Relaxed structures from a DFT study of Ga on C's site in SiC (F-43m)

They can include metastable forms and reference structures, such as a clean host or a free molecule. Learned potentials proposed many of the starting structures, and made any amorphous part.

A periodic cell (C35GaSi36, net moment 1 μB), relaxed in DD-RSH-CAM:
72
Lattice="0 -4.3567 8.7134 8.7134 0 4.3567 -4.3567 8.7134 0" pbc="T T T"
Ga 1.135 1.111 1.126
C -1.168 3.342 1.078
Si -2.223 4.399 2.182
Si 0.037 6.484 2.175
Si -0.216 2.331 2.328
Si 2.352 -0.19 2.353
C 1.086 -1.164 3.345
C -1.161 1.089 3.343
C 3.339 1.083 3.33
C 1.09 3.307 3.294
C -1.091 5.438 3.277
C 3.261 5.437 3.259
C 1.097 7.611 3.264
Si 2.183 2.183 4.342
Si 2.165 6.502 4.346
Si -0.003 0.003 4.361
Si 4.4 -0.003 4.388
Si 6.516 2.193 4.356
Si -0.004 4.367 4.378
Si 4.35 4.361 4.353
Si -2.177 6.497 4.402
C 3.282 -1.092 5.445
C 1.089 1.116 5.413
C -1.097 3.267 5.448
C 3.271 3.269 5.441
C 1.106 5.441 5.434
C 5.413 5.47 5.447
C 5.47 1.095 5.467
C -3.276 5.418 5.472
C 3.224 7.598 5.453
Si -0.007 -2.171 6.517
Si 2.182 0.042 6.484
Si -0.004 2.179 6.525
Si 4.361 2.188 6.533
Si -2.18 4.349 6.536
Si 2.181 4.352 6.532
Si 0.04 6.533 6.503
Si 4.348 6.541 6.547
Si 6.534 0.012 6.552
C 1.081 -1.02 7.535
C -1.024 5.434 7.541
C 5.447 -1.088 7.616
C -1.096 1.091 7.613
C 3.274 1.093 7.609
C -3.274 3.231 7.598
C 1.089 3.258 7.614
C 5.434 3.278 7.631
C 3.257 5.445 7.627
Si 2.331 -2.027 8.495
Si 6.525 -2.176 8.706
Si -0.002 0.004 8.701
Si 4.378 0.019 8.701
Si -2.181 2.169 8.722
Si 2.177 2.167 8.699
Si -0.007 4.345 8.697
Si 4.344 4.357 8.719
Si 6.498 2.186 8.75
C 5.418 -3.271 9.775
C 3.317 -1.057 9.79
C 7.61 -1.089 9.796
C 1.113 1.056 9.79
C 5.43 1.093 9.813
C -1.019 3.185 9.8
C 3.252 3.26 9.797
Si 2.134 4.353 10.849
Si 4.355 -2.187 10.882
Si 2.185 -0.018 10.873
Si 6.527 0.001 10.889
Si 4.337 2.15 10.872
C 7.556 -3.253 11.92
C 5.434 -1.086 11.974
Si 4.16 4.213 12.889

A periodic cell (C35GaSi36, charge -1), relaxed in DD-RSH-CAM:
72
Lattice="0 -4.3567 8.7134 8.7134 0 4.3567 -4.3567 8.7134 0" pbc="T T T"
Ga 1.091 1.089 1.091
C -1.156 3.345 1.088
Si -2.214 4.398 2.183
Si 0.03 6.492 2.177
Si 2.334 -0.159 2.338
Si -0.148 2.346 2.331
C 1.087 -1.157 3.344
C -1.142 1.098 3.335
C 3.342 1.09 3.334
C 1.096 3.345 3.329
C -1.091 5.443 3.283
C 3.264 5.439 3.263
C 1.092 7.61 3.265
Si 2.186 2.195 4.345
Si 0.002 0.008 4.359
Si 4.402 0.002 4.389
Si 6.538 2.186 4.358
Si -0.003 4.38 4.396
Si 4.356 4.366 4.356
Si -2.179 6.503 4.402
Si 2.16 6.5 4.355
C 3.282 -1.087 5.449
C 1.094 1.119 5.417
C 3.277 3.275 5.449
C 3.199 7.565 5.447
C 5.478 1.097 5.47
C -1.095 3.272 5.454
C -3.273 5.42 5.477
C 1.09 5.445 5.452
C 5.418 5.473 5.452
Si -0.006 -2.179 6.535
Si 2.183 0.04 6.493
Si 6.554 0.009 6.546
Si -0.003 2.183 6.527
Si 4.369 2.19 6.536
Si 2.179 4.359 6.537
Si 0.033 6.536 6.519
Si 4.342 6.547 6.543
Si -2.186 4.345 6.552
C 1.087 -1.018 7.546
C 5.454 -1.083 7.619
C -1.09 1.092 7.617
C 3.278 1.097 7.61
C -3.278 3.192 7.567
C 1.089 3.261 7.618
C 5.44 3.28 7.635
C -1.037 5.444 7.558
C 3.26 5.445 7.633
Si 2.328 -2.016 8.556
Si 6.527 -2.174 8.711
Si 0.002 0.003 8.706
Si 4.394 0.027 8.703
Si -2.186 2.175 8.713
Si 2.179 2.169 8.702
Si 6.514 2.186 8.746
Si -0.015 4.351 8.7
Si 4.347 4.357 8.724
C 5.415 -3.271 9.775
C 7.618 -1.089 9.801
C 3.341 -1.027 9.797
C 1.115 1.06 9.796
C 5.446 1.092 9.797
C -1.025 3.192 9.801
C 3.253 3.257 9.795
Si 4.359 -2.178 10.886
Si 2.192 -0.011 10.886
Si 6.533 0.005 10.889
Si 4.347 2.144 10.867
Si 2.137 4.354 10.854
C 7.548 -3.268 11.91
C 5.445 -1.083 11.981
Si 4.198 4.206 12.916

A periodic cell (C35GaSi36, charge +5), relaxed in DD-RSH-CAM:
72
Lattice="0 -4.3567 8.7134 8.7134 0 4.3567 -4.3567 8.7134 0" pbc="T T T"
C -1.137 3.305 1.057
Ga 1.838 1.835 1.838
Si -2.242 4.403 2.188
Si 0.045 6.489 2.18
Si 2.399 -0.376 2.401
Si -0.384 2.409 2.404
C 3.245 1.097 3.241
C 1.103 3.245 3.236
C 1.054 -1.137 3.303
C -1.144 1.062 3.299
C -1.092 5.441 3.264
C 3.275 5.446 3.271
C 1.091 7.62 3.26
Si 2.172 6.519 4.342
Si -0.011 -0.002 4.381
Si 4.395 -0.037 4.387
Si 6.51 2.173 4.353
Si -0.041 4.381 4.392
Si 4.355 4.35 4.355
Si -2.182 6.483 4.409
Si 2.178 2.186 4.456
C 3.265 -1.094 5.439
C 1.065 1.1 5.44
C 5.433 1.095 5.439
C -1.1 3.256 5.445
C 3.276 3.272 5.449
C 1.118 5.43 5.422
C 5.422 5.456 5.435
C -3.281 5.423 5.457
C 3.271 7.637 5.463
Si -0.012 -2.184 6.5
Si 2.185 0.048 6.49
Si 6.505 -0.002 6.525
Si 4.357 2.185 6.539
Si -2.191 4.344 6.517
Si 2.184 4.349 6.543
Si 0.055 6.535 6.484
Si 4.338 6.507 6.532
Si -0.014 2.182 6.55
C 1.056 -1.058 7.574
C 5.442 -1.1 7.614
C -1.096 1.082 7.619
C 3.263 1.085 7.617
C -3.25 3.271 7.639
C 1.087 3.264 7.616
C 5.44 3.266 7.627
C -1.052 5.414 7.575
C 3.261 5.439 7.618
Si 2.403 -1.955 8.331
Si 6.55 -2.18 8.697
Si -0.004 0.024 8.704
Si 4.388 0.032 8.667
Si -2.185 2.143 8.707
Si 2.183 2.19 8.697
Si 0.034 4.35 8.708
Si 4.341 4.353 8.708
Si 6.473 2.187 8.764
C 5.466 -3.275 9.788
C 3.245 -1.124 9.812
C 7.616 -1.092 9.794
C 1.099 1.084 9.78
C 5.424 1.073 9.83
C -1.054 3.22 9.769
C 3.268 3.261 9.8
Si 4.468 -2.185 10.884
Si 6.543 -0.008 10.893
Si 2.186 0.095 10.882
Si 4.339 2.167 10.874
Si 2.178 4.339 10.868
C 7.631 -3.248 11.989
C 5.449 -1.087 11.984
Si 4.203 4.205 12.916

A periodic cell (C35GaSi36, charge +1), relaxed in DD-RSH-CAM:
72
Lattice="0 -4.3567 8.7134 8.7134 0 4.3567 -4.3567 8.7134 0" pbc="T T T"
C -1.163 3.345 1.083
Ga 1.204 1.155 1.188
Si -2.218 4.409 2.194
Si 0.054 6.489 2.187
Si -0.27 2.322 2.342
Si 2.389 -0.195 2.392
C 1.105 3.274 3.27
C -1.077 5.441 3.285
C 3.271 5.444 3.269
C 1.114 7.621 3.276
C 1.1 -1.155 3.359
C -1.166 1.088 3.367
C 3.363 1.087 3.353
Si 2.183 6.513 4.345
Si 0.009 0.009 4.378
Si 4.419 0.002 4.408
Si 2.199 2.18 4.357
Si 6.508 2.208 4.366
Si 0.006 4.361 4.373
Si 4.359 4.366 4.364
Si -2.163 6.5 4.414
C 1.098 1.122 5.425
C 3.28 3.274 5.449
C 1.136 5.446 5.428
C 3.295 -1.088 5.456
C 5.481 1.104 5.482
C -1.088 3.27 5.455
C -3.267 5.426 5.48
C 5.423 5.477 5.456
C 3.268 7.647 5.472
Si 0.002 -2.155 6.512
Si 2.195 0.051 6.49
Si 0.008 2.187 6.538
Si 4.368 2.194 6.544
Si -2.163 4.362 6.534
Si 2.198 4.357 6.54
Si 0.06 6.537 6.501
Si 6.531 0.023 6.571
Si 4.37 6.548 6.562
C 1.086 -1.015 7.54
C -0.999 5.433 7.537
C 5.453 -1.084 7.626
C -1.091 1.102 7.626
C 3.282 1.097 7.621
C -3.258 3.286 7.649
C 1.103 3.266 7.623
C 5.442 3.284 7.642
C 3.268 5.458 7.633
Si 2.349 -2.033 8.445
Si 6.536 -2.166 8.714
Si 0.007 0.015 8.71
Si 4.375 0.018 8.71
Si -2.166 2.177 8.746
Si 2.188 2.176 8.708
Si 0.012 4.349 8.707
Si 4.353 4.369 8.725
Si 6.495 2.194 8.769
C 5.431 -3.26 9.784
C 3.301 -1.081 9.8
C 7.615 -1.076 9.803
C 1.124 1.063 9.798
C 5.424 1.102 9.842
C -1.004 3.195 9.815
C 3.263 3.274 9.809
Si 4.367 -2.187 10.895
Si 2.189 -0.015 10.874
Si 6.534 0.009 10.905
Si 4.335 2.165 10.888
Si 2.139 4.361 10.852
C 7.565 -3.225 11.93
C 5.436 -1.076 11.981
Si 4.128 4.238 12.865

A periodic cell (C35GaSi36, charge +3), relaxed in DD-RSH-CAM:
72
Lattice="0 -4.3567 8.7134 8.7134 0 4.3567 -4.3567 8.7134 0" pbc="T T T"
Ga 1.098 1.266 1.118
C -1.142 3.325 1.099
Si -2.223 4.401 2.198
Si 0.051 6.489 2.187
Si 2.462 -0.266 2.424
Si -0.284 2.352 2.441
C 1.075 -1.081 3.276
C 3.284 1.116 3.272
C 1.097 3.302 3.304
C 3.27 5.445 3.269
C -1.088 5.458 3.277
C 1.098 7.628 3.268
C -1.191 1.081 3.379
Si 2.162 6.497 4.338
Si -0.012 0.023 4.394
Si 4.405 0 4.397
Si 2.174 2.194 4.382
Si 6.517 2.201 4.379
Si -0.004 4.38 4.392
Si 4.358 4.355 4.36
Si -2.159 6.512 4.404
C 3.284 -1.079 5.446
C 1.088 1.107 5.445
C 3.278 3.27 5.447
C 1.131 5.448 5.433
C 5.427 5.466 5.446
C 5.456 1.108 5.463
C -1.088 3.271 5.456
C -3.268 5.446 5.458
C 3.25 7.627 5.471
Si 0.016 -2.167 6.524
Si 2.199 0.043 6.514
Si 0.004 2.187 6.547
Si 4.359 2.198 6.546
Si -2.157 4.368 6.521
Si 2.199 4.356 6.538
Si 0.075 6.545 6.491
Si 4.354 6.525 6.537
Si 6.515 0.022 6.563
C -0.977 5.427 7.529
C 1.096 -1.067 7.605
C 5.453 -1.083 7.627
C -1.079 1.089 7.633
C 3.283 1.095 7.627
C -3.244 3.265 7.623
C 1.11 3.263 7.622
C 5.44 3.281 7.643
C 3.272 5.457 7.629
Si 2.473 -2.018 8.455
Si 6.551 -2.164 8.712
Si 0.009 0.01 8.727
Si 4.393 0.035 8.708
Si -2.174 2.151 8.722
Si 2.191 2.179 8.707
Si 0.047 4.359 8.693
Si 4.351 4.367 8.718
Si 6.481 2.197 8.781
C 5.453 -3.254 9.793
C 3.318 -1.06 9.815
C 7.63 -1.088 9.815
C 1.113 1.077 9.799
C 5.435 1.092 9.848
C -1.046 3.243 9.781
C 3.269 3.272 9.81
Si 4.396 -2.165 10.886
Si 2.183 -0.003 10.888
Si 6.544 0.001 10.91
Si 4.332 2.144 10.869
Si 2.152 4.353 10.854
C 7.619 -3.237 11.983
C 5.452 -1.086 11.989
Si 4.109 4.109 12.829

A periodic cell (C35GaSi36, charge +2, net moment 1 μB), relaxed in DD-RSH-CAM:
72
Lattice="0 -4.3567 8.7134 8.7134 0 4.3567 -4.3567 8.7134 0" pbc="T T T"
C -1.157 3.333 1.086
Ga 1.171 1.207 1.167
Si -2.224 4.402 2.192
Si 0.049 6.486 2.182
Si 2.407 -0.243 2.391
Si -0.278 2.337 2.384
C 1.082 -1.13 3.32
C 3.311 1.097 3.299
C 1.098 3.289 3.283
C -1.086 5.448 3.277
C 3.267 5.443 3.266
C 1.102 7.622 3.268
C -1.181 1.083 3.367
Si 2.166 6.501 4.338
Si -0.007 0.013 4.382
Si 4.401 -0.001 4.391
Si 2.18 2.186 4.363
Si 6.51 2.202 4.37
Si -0.004 4.37 4.378
Si 4.355 4.357 4.358
Si -2.167 6.504 4.405
C 3.285 -1.084 5.445
C 1.088 1.113 5.428
C 3.274 3.269 5.442
C 1.129 5.445 5.428
C 5.421 5.468 5.447
C 5.461 1.103 5.464
C -1.091 3.27 5.453
C -3.27 5.433 5.467
C 3.252 7.629 5.471
Si 0.009 -2.162 6.517
Si 2.192 0.047 6.496
Si 0.002 2.185 6.538
Si 4.359 2.194 6.54
Si -2.162 4.365 6.526
Si 2.194 4.353 6.535
Si 0.062 6.541 6.493
Si 4.356 6.529 6.548
Si 6.517 0.021 6.562
C -0.992 5.432 7.532
C 5.45 -1.085 7.623
C 1.091 -1.036 7.562
C -1.088 1.092 7.624
C 3.28 1.096 7.619
C -3.251 3.273 7.636
C 1.102 3.262 7.618
C 5.437 3.281 7.638
C 3.265 5.452 7.628
Si 2.405 -2.019 8.452
Si 6.54 -2.168 8.71
Si 0.007 0.009 8.713
Si 4.383 0.029 8.705
Si -2.172 2.157 8.729
Si 2.186 2.175 8.703
Si 0.026 4.353 8.696
Si 4.349 4.365 8.718
Si 6.486 2.196 8.77
C 5.441 -3.26 9.787
C 3.315 -1.063 9.802
C 7.619 -1.087 9.807
C 1.115 1.067 9.794
C 5.43 1.098 9.841
C -1.027 3.211 9.793
C 3.264 3.27 9.806
Si 4.378 -2.176 10.884
Si 2.184 -0.01 10.876
Si 6.536 0.001 10.903
Si 4.33 2.152 10.874
Si 2.145 4.353 10.852
C 7.598 -3.236 11.963
C 5.441 -1.085 11.981
Si 4.112 4.153 12.848
